Hexagonal HfTi2C2 from first principles

The starting structure is that of Ti3C2 (P6_3/mmc), with 1/3 of the Ti replaced by Hf in one ordered arrangement.

VASP relaxed the cell in PBEsol, with PBE PAW potentials (C, Ti_sv, Hf_pv), a 520 eV cutoff, Gaussian smearing of 0.1 eV. A copy was also relaxed with the machine-learned potential MACE-MPA-0.

Computing times, on virtual CPUs of a shared Intel Xeon server
Method | k-points | One run
PBEsol (VASP) | 13×13×2 | 3.1 min on 1 CPU
rSCAN (VASP) | 13×13×2 | 4.4 min on 2 CPUs
MACE-MPA-0 | n/a | under 1 s on 1 CPU
One run is the wall time to compute the 10-atom cell from scratch, at fixed geometry with those k-points, plus any analysis of its bands, orbitals and charges, which differs between methods.

A machine-learned potential finds that this structure, once disturbed, distorts and gains at least 41 meV per atom. The formation energy's elemental references include diamond-cubic C. The density of states is a broadened average over interpolated bands, and can be 20% or more from the value at the Fermi level itself.

The crystal is hexagonal (P63/mmc). Its primitive cell in POSCAR format:
HfTi2C2
1.0
3.1347 0 0
-1.5673 2.7147 0
0 0 15.4459
C Ti Hf
4 4 2
Direct
0.6667 0.3333 0.9083
0.3333 0.6667 0.4083
0.6667 0.3333 0.5917
0.3333 0.6667 0.0917
0.3333 0.6667 0.8421
0.6667 0.3333 0.3421
0.6667 0.3333 0.1579
0.3333 0.6667 0.6579
0 0 0
0 0 0.5

At 0 K, MACE-MPA-0 finds it unstable against strain.

Property | PBEsol | MACE-MPA-0
Formation energy (eV/atom) | −0.760 | −0.751
Volume per atom (Å³) | 13.14 | 13.61
Density of states at E_F (states/eV per atom) | 0.41 | n/a

It has no band gap in PBEsol, and the states at the Fermi level are mainly Ti d.